Relaxed structures: CaMnSe3

Biaxial strain was applied to CaMnSe3 in the (110) plane. Positive strain is tensile. Indices refer to the conventional cell of the ordered crystal (I4/mcm). The atoms and the rest of the lattice relaxed, so that the only stress is the imposed one.

CaMnSe3 (I4/m), -0.75% biaxial strain in the (110) plane, spin-polarized, not the ground state, relaxed in PBE (GPAW) (doubtful: the cell's symmetry or starting geometry may have kept it from a lower structure):
{"group": "C2/m", "cell": {"a": 8.865, "b": 11.148, "c": 6.306, "beta": 134.66}, "sites": [["Ca", "4h", 0, 0.2498, 0.5], ["Mn", "2a", 0, 0, 0], ["Mn", "2b", 0, 0.5, 0], ["Se", "4g", 0, 0.2503, 0], ["Se", "4i", 0.1494, 0, 0.7988], ["Se", "4i", 0.1502, 0.5, 0.5]]}

CaMnSe3 (I4/m), +0.75% biaxial strain in the (110) plane, spin-polarized, not the ground state, relaxed in PBE (GPAW) (doubtful: the cell's symmetry or starting geometry may have kept it from a lower structure):
{"group": "C2/m", "cell": {"a": 8.897, "b": 11.316, "c": 6.327, "beta": 134.67}, "sites": [["Ca", "4h", 0, 0.2498, 0.5], ["Mn", "2a", 0, 0, 0], ["Mn", "2b", 0, 0.5, 0], ["Se", "4g", 0, 0.2511, 0], ["Se", "4i", 0.1491, 0, 0.7984], ["Se", "4i", 0.15, 0.5, 0.5002]]}

CaMnSe3 (I4/m), +1.5% biaxial strain in the (110) plane, spin-polarized, not the ground state, relaxed in PBE (GPAW) (doubtful: the cells may differ in a second way, such as a distortion that only some of them made, so their differences needn't come from the stated change):
{"group": "C2/m", "cell": {"a": 8.878, "b": 11.401, "c": 6.341, "beta": 134.37}, "sites": [["Ca", "4h", 0, 0.2496, 0.5], ["Mn", "2a", 0, 0, 0], ["Mn", "2b", 0, 0.5, 0], ["Se", "4g", 0, 0.2657, 0], ["Se", "4i", 0.1469, 0, 0.7968], ["Se", "4i", 0.1514, 0.5, 0.5035]]}
